NbZr5C2N2 (C2)

NbZr5C2N2 was built from HfTi5C2N2 (C2; itself made from Ti3N2 by substitution) by replacing Hf by Nb, then replacing Ti by Zr.

The geometry is from PBEsol (VASP, 520 eV cutoff) under symmetry constraints. Values from the machine-learned potential MACE-MPA-0 follow a separate relaxation.

Computing times, on virtual CPUs of a shared AMD EPYC server
Method | k-points | One run
PBEsol (VASP) | 7×7×6 | 2.5 min on 6 CPUs
r2SCAN (VASP) | 7×7×6 | 4.6 min on 8 CPUs
MACE-MPA-0 | n/a | under 1 s on 1 CPU
One run is the wall time to compute the 10-atom cell from scratch, at fixed geometry with those k-points, plus any analysis of its bands, orbitals and charges, which differs between methods.

The formation energy's elemental references include diamond-cubic C. The density of states is a broadened average over interpolated bands, and can be 20% or more from the value at the Fermi level itself.

Method | Formation energy (eV/atom) | Volume per atom (Å³) | Bulk modulus (GPa) | Density of states at E_F (states/eV per atom)
PBEsol | −1.124 | 14.18 | n/a | 0.62
MACE-MPA-0 | −1.054 | 14.64 | 189 | n/a

It has no band gap in PBEsol, and the states at the Fermi level are mainly Zr d.

At 0 K, MACE-MPA-0 finds no imaginary vibration in a supercell of 80 atoms.

The crystal is monoclinic (C2). Its primitive cell in JSON:
{"lattice_angstrom": [[2.8093, -4.8636, 0.0452], [5.6166, -0.0243, 0.0452], [-2.7904, 1.6187, 5.1723]], "species": ["C", "C", "N", "N", "Zr", "Zr", "Zr", "Zr", "Zr", "Nb"], "fractional": [[0.6584, 0.1688, 0.2394], [0.8312, 0.3416, 0.7606], [0.1656, 0.6604, 0.7285], [0.3396, 0.8344, 0.2715], [0.9253, 0.7531, 0.0012], [0.2469, 0.0747, 0.9988], [0.5672, 0.4328, 0.0], [0.7521, 0.9169, 0.5001], [0.0831, 0.2479, 0.4999], [0.4306, 0.5694, 0.5]]}